Relaxed structures: Co2N

In Co2N, every Co atom was replaced by V, Mn or Zn. Each began in the structure of Co2N, and the atoms and the lattice relaxed within its symmetry.

Co2N (Pnnm), relaxed in HSEsol (our DFT code):
{"group": "Pnnm", "cell": {"a": 4.042, "b": 4.609, "c": 2.726}, "sites": [["Co", "4g", 0.2433, 0.8345, 0.5], ["N", "2a", 0, 0, 0]]}

V2N (Pnnm), relaxed in PBEsol (our DFT code):
{"group": "Pnnm", "cell": {"a": 4.433, "b": 4.913, "c": 2.794}, "sites": [["N", "2a", 0, 0, 0], ["V", "4g", 0.2436, 0.3413, 0]]}

V2N (Pnnm), relaxed in HSE06 (our DFT code):
{"group": "Pnnm", "cell": {"a": 4.414, "b": 4.936, "c": 2.769}, "sites": [["N", "2a", 0, 0, 0], ["V", "4g", 0.2407, 0.3444, 0]]}

V2N (Pnnm), relaxed in HSEsol (our DFT code):
{"group": "Pnnm", "cell": {"a": 4.383, "b": 4.9, "c": 2.754}, "sites": [["N", "2a", 0, 0, 0], ["V", "4g", 0.2405, 0.3444, 0]]}

Zn2N (Pnnm), unstable to distortion according to a learned potential, relaxed in PBEsol (our DFT code):
{"group": "Pnnm", "cell": {"a": 4.609, "b": 4.977, "c": 3.137}, "sites": [["N", "2a", 0, 0, 0], ["Zn", "4g", 0.2356, 0.3553, 0]]}

Zn2N (Pnnm), unstable to distortion according to a learned potential, relaxed in HSE06 (our DFT code):
{"group": "Pnnm", "cell": {"a": 4.725, "b": 5.008, "c": 3.148}, "sites": [["N", "2a", 0, 0, 0], ["Zn", "4g", 0.2437, 0.3502, 0]]}

Zn2N (Pnnm), unstable to distortion according to a learned potential, relaxed in HSEsol (our DFT code):
{"group": "Pnnm", "cell": {"a": 4.664, "b": 4.957, "c": 3.111}, "sites": [["N", "2a", 0, 0, 0], ["Zn", "4g", 0.2421, 0.3509, 0]]}

Zn2N (Pnnm), unstable to distortion according to a learned potential, relaxed in LDA (SIESTA):
{"group": "Pnnm", "cell": {"a": 4.558, "b": 4.855, "c": 3.068}, "sites": [["N", "2a", 0, 0, 0], ["Zn", "4g", 0.2325, 0.3583, 0]]}

Zn2N (Pnnm), held on the lattice of Co2N, relaxed in r2SCAN (our DFT code):
{"group": "Pnnm", "cell": {"a": 4.202, "b": 4.553, "c": 2.788}, "sites": [["N", "2a", 0, 0, 0], ["Zn", "4g", 0.2228, 0.3576, 0]]}

Zn2N (Pnnm), held on the lattice of Co2N, relaxed in PBEsol (our DFT code):
{"group": "Pnnm", "cell": {"a": 4.222, "b": 4.485, "c": 2.792}, "sites": [["N", "2a", 0, 0, 0], ["Zn", "4g", 0.2241, 0.3595, 0]]}

Zn2N (Pnnm), held on the lattice of Co2N, relaxed in HSE06 (our DFT code):
{"group": "Pnnm", "cell": {"a": 4.074, "b": 4.669, "c": 2.741}, "sites": [["N", "2a", 0, 0, 0], ["Zn", "4g", 0.2217, 0.3506, 0]]}

Zn2N (Pnnm), held on the lattice of Co2N, relaxed in HSEsol (our DFT code):
{"group": "Pnnm", "cell": {"a": 4.042, "b": 4.609, "c": 2.726}, "sites": [["N", "2a", 0, 0, 0], ["Zn", "4g", 0.2219, 0.3514, 0]]}
